Relaxed structures: Sr2HfO4

In Sr2HfO4 at 15 GPa, every Sr atom was replaced by Ca, Ba or Pb. Each began in the structure of Sr2HfO4, and the atoms and the lattice relaxed at 15 GPa within its symmetry.

Sr2HfO4 (I4/mmm), at 15 GPa, relaxed in HSE06 (VASP):
{"group": "I4/mmm", "cell": {"a": 3.959, "c": 12.337}, "sites": [["Hf", "2a", 0, 0, 0], ["O", "4c", 0, 0.5, 0], ["O", "4e", 0, 0, 0.1661], ["Sr", "4e", 0, 0, 0.353]]}

Ca2HfO4 (I4/mmm), at 15 GPa, relaxed in HSE06 (VASP):
{"group": "I4/mmm", "cell": {"a": 3.927, "c": 11.703}, "sites": [["Ca", "4e", 0, 0, 0.3537], ["Hf", "2a", 0, 0, 0], ["O", "4c", 0, 0.5, 0], ["O", "4e", 0, 0, 0.1732]]}

Ca2HfO4 (I4/mmm), at 15 GPa, relaxed in PBEsol (Quantum ESPRESSO):
{"group": "I4/mmm", "cell": {"a": 3.93, "c": 11.608}, "sites": [["Ca", "4e", 0, 0, 0.3547], ["Hf", "2a", 0, 0, 0], ["O", "4c", 0, 0.5, 0], ["O", "4e", 0, 0, 0.1749]]}

Ca2HfO4 (I4/mmm), at 15 GPa, relaxed in r2SCAN (VASP):
{"group": "I4/mmm", "cell": {"a": 3.925, "c": 11.723}, "sites": [["Ca", "4e", 0, 0, 0.3541], ["Hf", "2a", 0, 0, 0], ["O", "4c", 0, 0.5, 0], ["O", "4e", 0, 0, 0.1733]]}

Ba2HfO4 (I4/mmm), at 15 GPa, relaxed in HSE06 (VASP):
{"group": "I4/mmm", "cell": {"a": 4.023, "c": 12.953}, "sites": [["Ba", "4e", 0, 0, 0.3514], ["Hf", "2a", 0, 0, 0], ["O", "4c", 0, 0.5, 0], ["O", "4e", 0, 0, 0.1591]]}

Ba2HfO4 (I4/mmm), at 15 GPa, relaxed in PBEsol (Quantum ESPRESSO):
{"group": "I4/mmm", "cell": {"a": 4.023, "c": 12.941}, "sites": [["Ba", "4e", 0, 0, 0.3518], ["Hf", "2a", 0, 0, 0], ["O", "4c", 0, 0.5, 0], ["O", "4e", 0, 0, 0.1597]]}

Ba2HfO4 (I4/mmm), at 15 GPa, relaxed in r2SCAN (VASP):
{"group": "I4/mmm", "cell": {"a": 4.028, "c": 13.001}, "sites": [["Ba", "4e", 0, 0, 0.3512], ["Hf", "2a", 0, 0, 0], ["O", "4c", 0, 0.5, 0], ["O", "4e", 0, 0, 0.1589]]}

Pb2HfO4 (I4/mmm), at 15 GPa, relaxed in HSE06 (VASP):
{"group": "I4/mmm", "cell": {"a": 3.982, "c": 12.447}, "sites": [["Hf", "2a", 0, 0, 0], ["O", "4c", 0, 0.5, 0], ["O", "4e", 0, 0, 0.166], ["Pb", "4e", 0, 0, 0.3489]]}

Pb2HfO4 (I4/mmm), at 15 GPa, relaxed in PBEsol (Quantum ESPRESSO):
{"group": "I4/mmm", "cell": {"a": 3.98, "c": 12.388}, "sites": [["Hf", "2a", 0, 0, 0], ["O", "4c", 0, 0.5, 0], ["O", "4e", 0, 0, 0.1669], ["Pb", "4e", 0, 0, 0.3496]]}

Pb2HfO4 (I4/mmm), at 15 GPa, relaxed in r2SCAN (VASP):
{"group": "I4/mmm", "cell": {"a": 3.982, "c": 12.491}, "sites": [["Hf", "2a", 0, 0, 0], ["O", "4c", 0, 0.5, 0], ["O", "4e", 0, 0, 0.1657], ["Pb", "4e", 0, 0, 0.3489]]}
